Relaxed structures: LiHTa2O6

In LiHTa2O6, every Li atom was replaced by Na, K or Ag. Each began in the structure of LiHTa2O6, and the atoms and the lattice relaxed within its symmetry.

LiHTa2O6 (R3), unstable to distortion according to a learned potential, relaxed in PBE (VASP):
{"group": "R3", "cell": {"a": 5.126, "c": 15.247}, "sites": [["H", "3a", 0, 0, 0.4213], ["Li", "3a", 0, 0, 0.6239], ["O", "9b", 0.0076, 0.6874, 0.4242], ["O", "9b", 0.0363, 0.3468, 0.8982], ["Ta", "3a", 0, 0, 0.1456], ["Ta", "3a", 0, 0, 0.8422]]}
